Relaxed structures: FeNiB2

Biaxial strain was applied to FeNiB2 in the (001) plane. Positive strain is tensile. Indices refer to the conventional cell of the ordered crystal (Pmc21). The atoms and the rest of the lattice relaxed, so that the only stress is the imposed one.

FeNiB2 (Pmc21), +0.75% biaxial strain in the (001) plane, relaxed in PBEsol (VASP):
{"group": "Pmc2_1", "cell": {"a": 3.061, "b": 3.931, "c": 5.14}, "sites": [["B", "2a", 0, 0.3789, 0.0337], ["B", "2b", 0.5, 0.1297, 0.9687], ["Fe", "2b", 0.5, 0.3809, 0.3228], ["Ni", "2a", 0, 0.1244, 0.6748]]}

FeNiB2 (Pmc21), +1.5% biaxial strain in the (001) plane, relaxed in PBEsol (VASP):
{"group": "Pmc2_1", "cell": {"a": 3.084, "b": 3.96, "c": 5.103}, "sites": [["B", "2a", 0, 0.3792, 0.0341], ["B", "2b", 0.5, 0.1301, 0.9685], ["Fe", "2b", 0.5, 0.382, 0.3232], ["Ni", "2a", 0, 0.1236, 0.6743]]}

FeNiB2 (Pmc21), +2.25% biaxial strain in the (001) plane, relaxed in PBEsol (VASP):
{"group": "Pmc2_1", "cell": {"a": 3.107, "b": 3.99, "c": 5.067}, "sites": [["B", "2a", 0, 0.3794, 0.0344], ["B", "2b", 0.5, 0.1305, 0.9683], ["Fe", "2b", 0.5, 0.383, 0.3235], ["Ni", "2a", 0, 0.1229, 0.6738]]}

FeNiB2 (Pmc21), +2.25% biaxial strain in the (001) plane, other dimensions held, relaxed in PBEsol (VASP):
{"group": "Pmc2_1", "cell": {"a": 3.107, "b": 3.99, "c": 5.179}, "sites": [["B", "2a", 0, 0.3786, 0.0335], ["B", "2b", 0.5, 0.1318, 0.9691], ["Fe", "2b", 0.5, 0.3818, 0.3227], ["Ni", "2a", 0, 0.124, 0.6747]]}
